Relaxed structures: Sn2WMoS8

In Sn2WMoS8, every Mo atom was replaced by Cr, Te or Re. Each began in the structure of Sn2WMoS8, and the atoms and the lattice relaxed within its symmetry.

Sn2WMoS8 (Pmm2), unstable to distortion according to a learned potential, relaxed in PBEsol (VASP):
{"group": "Pmm2", "cell": {"a": 3.363, "b": 10.647, "c": 6.525}, "sites": [["Mo", "1b", 0, 0.5, 0.7082], ["S", "2g", 0, 0.143, 0.5661], ["S", "2g", 0, 0.3579, 0.4329], ["S", "2h", 0.5, 0.1411, 0.1578], ["S", "2h", 0.5, 0.3594, 0.8437], ["Sn", "1c", 0.5, 0, 0.8152], ["Sn", "1d", 0.5, 0.5, 0.1832], ["W", "1a", 0, 0, 0.2926]]}

Sn2WMoS8 (Pmm2), unstable to distortion according to a learned potential, relaxed in LDA (SIESTA):
{"group": "Pmm2", "cell": {"a": 3.318, "b": 10.426, "c": 6.634}, "sites": [["Mo", "1b", 0, 0.5, 0.7064], ["S", "2g", 0, 0.1463, 0.5625], ["S", "2g", 0, 0.3542, 0.4365], ["S", "2h", 0.5, 0.1446, 0.1601], ["S", "2h", 0.5, 0.3555, 0.8412], ["Sn", "1c", 0.5, 0, 0.825], ["Sn", "1d", 0.5, 0.5, 0.1734], ["W", "1a", 0, 0, 0.2944]]}

Sn2WCrS8 (Pmm2), relaxed in LDA (SIESTA) (doubtful: the cells may differ in a second way, such as a distortion that only some of them made, so their differences needn't come from the stated change):
{"group": "Pmm2", "cell": {"a": 3.102, "b": 9.304, "c": 7.875}, "sites": [["Cr", "1b", 0, 0.5, 0.7104], ["S", "2g", 0, 0.1452, 0.5392], ["S", "2g", 0, 0.3602, 0.4739], ["S", "2h", 0.5, 0.1675, 0.1759], ["S", "2h", 0.5, 0.3431, 0.8156], ["Sn", "1c", 0.5, 0, 0.8961], ["Sn", "1d", 0.5, 0.5, 0.0938], ["W", "1a", 0, 0, 0.2904]]}

Sn2WTeS8 (Pmm2), relaxed in LDA (SIESTA) (doubtful: the cells may differ in a second way, such as a distortion that only some of them made, so their differences needn't come from the stated change):
{"group": "Pmm2", "cell": {"a": 3.26, "b": 9.484, "c": 8.456}, "sites": [["S", "2g", 0, 0.1431, 0.5165], ["S", "2g", 0, 0.3468, 0.4417], ["S", "2h", 0.5, 0.1632, 0.1852], ["S", "2h", 0.5, 0.3155, 0.8529], ["Sn", "1c", 0.5, 0, 0.9263], ["Sn", "1d", 0.5, 0.5, 0.0945], ["Te", "1b", 0, 0.5, 0.7032], ["W", "1a", 0, 0, 0.2833]]}

Sn2WReS8 (Pmm2), relaxed in LDA (SIESTA) (doubtful: the cells may differ in a second way, such as a distortion that only some of them made, so their differences needn't come from the stated change):
{"group": "Pmm2", "cell": {"a": 3.129, "b": 9.452, "c": 7.873}, "sites": [["Re", "1b", 0, 0.5, 0.7036], ["S", "2g", 0, 0.1432, 0.5366], ["S", "2g", 0, 0.355, 0.4652], ["S", "2h", 0.5, 0.1643, 0.1739], ["S", "2h", 0.5, 0.342, 0.8246], ["Sn", "1c", 0.5, 0, 0.8948], ["Sn", "1d", 0.5, 0.5, 0.1117], ["W", "1a", 0, 0, 0.2892]]}
